Crystal record: PrCr4Fe6Si2 (C2/m)

The starting structure is that of YFe10Si2 (Immm), with Y replaced by Pr, and the Fe on one of its sites replaced by Cr.

Method
VASP relaxed the atoms and the lattice in PBE, with PBE PAW potentials (Si, Cr_pv, Fe_pv, Pr_3), a 520 eV cutoff, Gaussian smearing of 0.1 eV and 6×6×2 k-points along the computed cell's own vectors. The spins are collinear and spin–orbit coupling is left out, so no moment has an orbital part. An atom's moment is the part within a sphere round it, so the atoms' moments needn't add up to the cell's. In a test, such moments on V to Ni lay typically 0.2 to 0.4 μB from measured ordered moments. In a test, a search of spin orders like the one below ended with antiparallel spins for three in four known antiferromagnets, and with parallel ones for seven in eight ferromagnets.

Computing times, on virtual CPUs of a shared server
Method | k-points | Work | Runs | Total CPU time
PBE (VASP) | 6×6×2 | 1 cell of 26 atoms, relaxed | 9 | 13 h
A total includes any relaxation, mostly from another method's geometry, and further runs for band edges, spin states, other properties or references, whose cells and meshes can differ.

The relaxed crystal lies within 0.1 Å of the higher symmetry Immm. In a test of crystals so near a higher symmetry, about one in twenty had stopped over 1 meV per atom short of its minimum. The 4f electrons of Pr are frozen in the core, as in Pr³⁺, so no computed moment includes theirs. By Hund's rules the free ion has 3.2 μB, from spin and orbit together, and a crystal's field can lower that. The PBE formation energy is against the pure elements, each relaxed by the same method, and has no fitted corrections. In a test on known compounds, such values lay typically 0.05 eV per atom from measured enthalpies, and over 0.18 in one case of ten. It doesn't show whether the crystal is stable against other compounds.

Structure
The crystal is monoclinic (C2/m). Its 26-atom cell in fractional coordinates:
a, b, c = 4.579, 6.535, 12.17 Å; α, β, γ = 91.02°, 90°, 69.49°
Si 0.6234 0.7532 0.8768
Si 0.3766 0.2468 0.1232
Si 0.1234 0.7532 0.3768
Si 0.8766 0.2468 0.6232
Cr 0.5 0.5 0
Cr 0 0.5 0
Cr 0.25 0 0.75
Cr 0.25 0 0.25
Cr 0 0.5 0.5
Cr 0.5 0.5 0.5
Cr 0.75 0 0.25
Cr 0.75 0 0.75
Fe 0.8185 0.3631 0.1831
Fe 0.6815 0.6369 0.3169
Fe 0.6796 0.6409 0.6789
Fe 0.8204 0.3591 0.8211
Fe 0.3846 0.2309 0.8861
Fe 0.6154 0.7691 0.1139
Fe 0.3185 0.3631 0.6831
Fe 0.1815 0.6369 0.8169
Fe 0.1796 0.6409 0.1789
Fe 0.3204 0.3591 0.3211
Fe 0.8846 0.2309 0.3861
Fe 0.1154 0.7691 0.6139
Pr 0 0 0
Pr 0.5 0 0.5

Spin moments in μB, without the 4f electrons of Pr, in the same order of atoms:
PBE: 0.02 −0.02 −0.02 0.02 0.00 0.00 0.32 −0.32 0.00 0.00 −0.32 0.32 1.95 1.95 −2.01 −2.01 −1.88 1.88 −1.95 −1.95 2.01 2.01 1.88 −1.88 0.00 0.00

Results
Net spin moment of the 26-atom cell, without the 4f electrons of Pr: PBE gives 0.00 μB
Formation energy: PBE gives −0.074 eV/atom
Volume: PBE gives 13.12 Å³ per atom

In PBE the state given has antiparallel spins that cancel, and no gap or one of under 0.1 eV. Its spins started with sizes of 3 μB on Fe. The cell was doubled to hold this order. The crystal was first relaxed from a start with parallel spins, and two other patterns of signs were then tried at that geometry. The lower lay 13 meV per atom of Fe below the first state, so it was relaxed in its turn and is the one given. The first had antiparallel spins that don't cancel, with a net moment of 20.12 μB for this cell. An order that wasn't tried may lie lower. The relaxation kept the symmetry of the atoms and their starting spins. Any distortions of under 0.02 Å were then averaged out. The crystal started in the space group Immm and ended in C2/m. That change may belong to this one state at 0 K, and need not be seen in a sample.